Computed properties of Nb2Co2GaBi (I-42d)

This crystal was derived from Nb2Co2GaSb (I-42d) by replacing Sb by Bi.

We optimised the atoms and lattice with plane-wave HSE06 in VASP, keeping the symmetry. We then ran SCAN (VASP) on the result. For comparison we relaxed it with r2SCAN (VASP) and the machine-learned potential MACE-MPA-0.

Computing times, on virtual CPUs of a shared AMD EPYC server
Method | k-points | One run
HSE06 (VASP) | 3×3×3 | not given
r2SCAN (VASP) | 6×6×6 | not given
SCAN (VASP) | 6×6×6 | not given
TM (VASP) | 6×6×6 | not given
r2SCAN0 (VASP) | 3×3×3 | not given
MACE-MPA-0 | n/a | under 1 s on 1 CPU
PBEsol+DMFT (w2dynamics) | 6×6×6 | 18 min on 8 CPUs
One run is the wall time to compute the 12-atom cell from scratch, at fixed geometry with those k-points, plus any analysis of its bands, orbitals and charges, which differs between methods. Semilocal runs correct the energies, forces and stresses of HSE06 (VASP) and r2SCAN0 (VASP) for a coarse k-mesh, and a single run's time leaves them out. DMFT's k-points and times are for primitive cells, which can have fewer atoms, and one run covers its bands and all the iterations of its loop.

The properties listed below are for a state with no moment on Co. Spin-orbit coupling is left out of the properties listed below, though the crystal holds Bi. The HSE06 k-mesh is coarse, which can put its gap about 0.05 eV off.

The crystal is tetragonal (I-42d). Its primitive cell in extended XYZ format, in Å:
12
Lattice="-2.9232 2.9232 5.8283 2.9232 -2.9232 5.8283 2.9232 2.9232 -5.8283" pbc="T T T"
Co 1.462 1.529 4.371
Co 1.529 -1.462 7.285
Co 1.462 1.394 -1.457
Co 1.394 4.385 1.457
Ga 0 2.923 2.914
Ga 0 0 0
Nb 0 2.923 5.717
Nb 0 2.923 0.112
Nb 0 0 8.854
Nb 0 0 2.802
Bi 2.923 0 2.914
Bi 0 0 5.828

Property | Method and value
Band gap (eV) | HSE06 gives 1.33, r2SCAN gives 1.09, SCAN gives 1.14
Formation energy (eV/atom) | HSE06 gives −0.101, r2SCAN gives −0.192, MACE-MPA-0 gives −0.116
Volume per atom (Å³) | HSE06 gives 16.60, r2SCAN gives 16.91, MACE-MPA-0 gives 17.29
Bulk modulus (GPa) | MACE-MPA-0 gives 173

In HSE06 the gap is direct. r2SCAN0 typically makes a semiconductor's gap 0.7 eV too wide. The hybrid r2SCAN0 in the program VASP disagrees on the band gap, giving 2.10 eV. Dynamical mean-field theory (PBEsol+DMFT in w2dynamics; U = 7.3 eV and J = 0.88 eV on Co d; U = 3 eV and J = 0.48 eV on Nb d) describes the paramagnet at 600 K. Such results depend on U and J, and a gap is typically 0.6 eV off. The paramagnet is an insulator, whose states are 79% Co and Nb d just below the gap and 90% just above. It has a gap of about 0.8 eV and no large unscreened d moment.

At 0 K, MACE-MPA-0 finds no imaginary vibration at the zone centre.